Tetragonal Nb2MoRu4Rh from first principles

Nb2MoRu4Rh was built from Nb2MoRu4Ag (P4/mmm; itself made from NbRu3 by substitution) by replacing Ag by Rh.

Structure relaxed by PBEsol in a DFT program. Relaxed separately: the hybrid HSE06 and the machine-learned potential MACE-MPA-0.

Computing times, on virtual CPUs of a shared AMD EPYC server
Method | k-points | One run
PBEsol | 9×9×6 | 39 s on 1 CPU
r2SCAN | 9×9×6 | 49 s on 1 CPU
HSE06 | 7×7×5 | 54 s on 4 CPUs
MACE-MPA-0 | n/a | under 1 s on 1 CPU
One run is the wall time to compute the 8-atom cell from scratch, at fixed geometry with those k-points, plus any analysis of its bands, orbitals and charges, which differs between methods.

The cell's proportions changed by 25% as it relaxed. The resistivity is only the part that phonons cause in a perfect, ordered crystal, by the Boltzmann equation with harmonic phonons and no thermal expansion. In tests, half of 74 compounds measured 1.1 to 2 times r2SCAN's value, or 1.2 to 2.1 times PBEsol's, in part from their defects. A quarter measured more, carbides often several times as much, and a few about a third less than was computed. The mean over directions is the inverse of the mean conductivity, and is near a polycrystal's value. HSE06 tends to make a metal's bands too wide and its moments too large, so a GGA is often nearer to measurement. The density of states is a broadened average over interpolated bands, and can be 20% or more from the value at the Fermi level itself.

The crystal is tetragonal (P4/mmm). Its primitive cell in POSCAR format:
Nb2MoRu4Rh
1.0
3.8966 0 0
0 3.8966 0
0 0 7.6737
Nb Mo Ru Rh
2 1 4 1
Direct
0 0 0
0 0 0.5
0.5 0.5 0.5
0 0.5 0.2479
0.5 0 0.2479
0 0.5 0.7521
0.5 0 0.7521
0.5 0.5 0

Property | PBEsol | HSE06 | MACE-MPA-0
Formation energy (eV/atom) | −0.116 | −0.172 | −0.119
Volume per atom (Å³) | 14.56 | 14.56 | 15.34
Resistivity from phonons at 300 K (mean over directions), in μΩ cm | 25.7 | n/a | n/a
Bulk modulus (GPa) | 282 | n/a | 240
Density of states at E_F (states/eV per atom) | 1.06 | 0.75 | n/a

It has no band gap in PBEsol. It has none in HSE06 either.

At 0 K, PBEsol finds no imaginary vibration in a supercell of 144 atoms, though MACE-MPA-0 finds it unstable, with imaginary vibration in a supercell of 32 atoms (down to 58i cm⁻¹).